Relaxed structures: GaAlO3

In GaAlO3, a fraction x of the Ga atoms was replaced by In. Every composition used one cell of 10 atoms with 2 of these sites, and the atoms and the lattice relaxed.

GaAlO3 (C2/m), relaxed in LDA (VASP):
{"group": "C2/m", "cell": {"a": 11.912, "b": 2.939, "c": 5.683, "beta": 104.18}, "sites": [["Al", "4i", 0.1602, 0.5, 0.3187], ["Ga", "4i", 0.092, 0, 0.7975], ["O", "4i", 0.0011, 0.5, 0.2585], ["O", "4i", 0.1665, 0, 0.1179], ["O", "4i", 0.1747, 0, 0.5596]]}

InGaAl2O6 (Cm), relaxed in LDA (VASP):
{"group": "Cm", "cell": {"a": 11.366, "b": 2.985, "c": 6.177, "beta": 105.24}, "sites": [["Al", "2a", 0.1589, 0.5, 0.3266], ["Al", "2a", 0.3406, 0, 0.6574], ["Ga", "2a", 0.3904, 0.5, 0.183], ["In", "2a", 0.1207, 0, 0.8226], ["O", "2a", 0.1703, 0, 0.5295], ["O", "2a", 0.188, 0, 0.1564], ["O", "2a", 0.3083, 0.5, 0.8676], ["O", "2a", 0.335, 0.5, 0.4535], ["O", "2a", 0.4898, 0, 0.2326], ["O", "2a", 0.498, 0, 0.7707]]}

InAlO3 (C2/m), unstable to distortion according to a learned potential, relaxed in LDA (VASP):
{"group": "C2/m", "cell": {"a": 11.134, "b": 3.027, "c": 6.494, "beta": 103.89}, "sites": [["Al", "4i", 0.1624, 0.5, 0.3474], ["In", "4i", 0.1224, 0, 0.8315], ["O", "4i", 0.0032, 0.5, 0.2183], ["O", "4i", 0.1635, 0, 0.5258], ["O", "4i", 0.2082, 0, 0.16]]}
